Relaxed structures: In2Ga3AlN6

In In2Ga3AlN6, one N atom in 24 (site 3 of 6) was replaced by C, O or Se. All runs used one cell of 48 atoms, in which the atoms and the lattice relaxed.

C substituting for N (site 3 of 6) in In2Ga3AlN6 (P3m1), 1 in 24, spin-polarized, relaxed in PBEsol (VASP):
{"group": "P3m1", "cell": {"a": 6.551, "c": 16.221}, "sites": [["Al", "1b", "1/3", "2/3", 0.3347], ["Al", "3d", 0.3339, 0.167, 0.3339], ["C", "1a", 0, 0, 0.637], ["Ga", "1a", 0, 0, 0.8339], ["Ga", "1b", "1/3", "2/3", 0.6763], ["Ga", "1b", "1/3", "2/3", 0.9926], ["Ga", "3d", 0.3307, 0.1654, 0.6769], ["Ga", "3d", 0.3331, 0.1666, 0.9922], ["Ga", "3d", 0.5001, 0.0002, 0.8349], ["In", "1a", 0, 0, 0.1658], ["In", "1a", 0, 0, 0.5053], ["In", "3d", 0.0001, 0.5001, 0.1657], ["In", "3d", 0.5005, 0.0011, 0.5055], ["N", "1a", 0, 0, 0.2996], ["N", "1a", 0, 0, 0.9549], ["N", "1b", "1/3", "2/3", 0.1114], ["N", "1b", "1/3", "2/3", 0.4502], ["N", "1b", "1/3", "2/3", 0.797], ["N", "3d", 0.0004, 0.5002, 0.9554], ["N", "3d", 0.0005, 0.5003, 0.2995], ["N", "3d", 0.3333, 0.1666, 0.1112], ["N", "3d", 0.3347, 0.1674, 0.4485], ["N", "3d", 0.3355, 0.1677, 0.798], ["N", "3d", 0.5003, 0.0006, 0.6388]]}

O substituting for N (site 3 of 6) in In2Ga3AlN6 (P3m1), 1 in 24, relaxed in PBEsol (VASP):
{"group": "P3m1", "cell": {"a": 6.568, "c": 16.221}, "sites": [["Al", "1b", "1/3", "2/3", 0.3338], ["Al", "3d", 0.3342, 0.1671, 0.3335], ["Ga", "1a", 0, 0, 0.8352], ["Ga", "1b", "1/3", "2/3", 0.6772], ["Ga", "1b", "1/3", "2/3", 0.9935], ["Ga", "3d", 0.001, 0.5005, 0.8358], ["Ga", "3d", 0.3332, 0.1666, 0.9934], ["Ga", "3d", 0.3439, 0.1719, 0.6776], ["In", "1a", 0, 0, 0.1658], ["In", "1a", 0, 0, 0.4998], ["In", "3d", 0, 0.5, 0.1655], ["In", "3d", 0.0008, 0.5004, 0.5035], ["N", "1a", 0, 0, 0.3007], ["N", "1a", 0, 0, 0.9548], ["N", "1b", "1/3", "2/3", 0.1116], ["N", "1b", "1/3", "2/3", 0.4493], ["N", "1b", "1/3", "2/3", 0.797], ["N", "3d", 0.0001, 0.5, 0.3002], ["N", "3d", 0.0011, 0.5006, 0.6382], ["N", "3d", 0.3331, 0.1665, 0.1116], ["N", "3d", 0.3333, 0.1666, 0.7967], ["N", "3d", 0.3357, 0.1679, 0.4492], ["N", "3d", 0.5, 0, 0.9552], ["O", "1a", 0, 0, 0.6403]]}

Se substituting for N (site 3 of 6) in In2Ga3AlN6 (P3m1), 1 in 24, relaxed in PBEsol (VASP):
{"group": "P3m1", "cell": {"a": 6.631, "c": 16.377}, "sites": [["Al", "1b", "1/3", "2/3", 0.3329], ["Al", "3d", 0.3442, 0.1721, 0.3298], ["Ga", "1a", 0, 0, 0.8374], ["Ga", "1b", "1/3", "2/3", 0.6796], ["Ga", "1b", "1/3", "2/3", 0.9953], ["Ga", "3d", 0.0026, 0.5013, 0.8401], ["Ga", "3d", 0.3321, 0.166, 0.9951], ["Ga", "3d", 0.3752, 0.1876, 0.6846], ["In", "1a", 0, 0, 0.1664], ["In", "1a", 0, 0, 0.4666], ["In", "3d", 0.0006, 0.5003, 0.1637], ["In", "3d", 0.0008, 0.5004, 0.5044], ["N", "1a", 0, 0, 0.3023], ["N", "1a", 0, 0, 0.9565], ["N", "1b", "1/3", "2/3", 0.112], ["N", "1b", "1/3", "2/3", 0.449], ["N", "1b", "1/3", "2/3", 0.7999], ["N", "3d", 0.0004, 0.5002, 0.9583], ["N", "3d", 0.0013, 0.5007, 0.6404], ["N", "3d", 0.0016, 0.5008, 0.2971], ["N", "3d", 0.3315, 0.1658, 0.1125], ["N", "3d", 0.3362, 0.1681, 0.8018], ["N", "3d", 0.3522, 0.1761, 0.4445], ["Se", "1a", 0, 0, 0.6252]]}
